Crystal record: Ca3TiAl2O9 (P-3m1)

Ca3TiAl2O9 was derived from Sr3TiAl2O9 (P-3m1) by replacing Sr by Ca.

Method
r2SCAN: meta-GGA DFT (VASP), gave the structure
MACE-MPA-0: machine-learned potential, relaxed for itself
GAM: plane-wave DFT (VASP), relaxed for itself

Computing times, on virtual CPUs of a shared Intel Xeon server
Method | k-points | One run
r2SCAN (VASP) | 7×7×5 | not given
r2SCAN (GPAW) | 7×7×5 | 4.5 min on 8 CPUs
GAM (VASP) | 7×7×5 | not given
TPSS (VASP) | 7×7×5 | not given
MACE-MPA-0 | n/a | under 1 s on 1 CPU
One run is the wall time to compute the 15-atom cell from scratch, at fixed geometry with those k-points, plus any analysis of its bands, orbitals and charges, which differs between methods.

A machine-learned potential finds that this structure, once disturbed, distorts and gains at least 5 meV per atom. GAM is a nonseparable gradient functional of the Minnesota family, made for molecules, including those with transition metals. The density of states is a broadened average over interpolated bands, and can be 20% or more from the value at the Fermi level itself.

Structure
{"space_group": "P-3m1 (No. 164)", "abc_angstrom": [5.317, 5.317, 6.526], "angles": [90, 90, 120], "sites": [["O", "3e", 0, 0.5, 0], ["O", "6i", 0.3396, 0.1698, 0.3287], ["Al", "2d", 0.6667, 0.3333, 0.1608], ["Ti", "1b", 0, 0, 0.5], ["Ca", "1a", 0, 0, 0], ["Ca", "2d", 0.3333, 0.6667, 0.3275]]}

Stability
At 0 K, MACE-MPA-0 finds it unstable, with imaginary vibration at the zone centre (down to 75i cm⁻¹).

Properties
Property | Method and value
Formation energy (eV/atom) | r2SCAN gives −3.090, MACE-MPA-0 gives −2.931, GAM gives −2.304
Volume per atom (Å³) | r2SCAN gives 10.65, MACE-MPA-0 gives 11.02, GAM gives 11.04
Density of states within 0.4 eV of E_F (states/eV per atom) | r2SCAN gives 0.45, GAM gives 0.49

It has no band gap in r2SCAN, and the states at the Fermi level are mainly O p.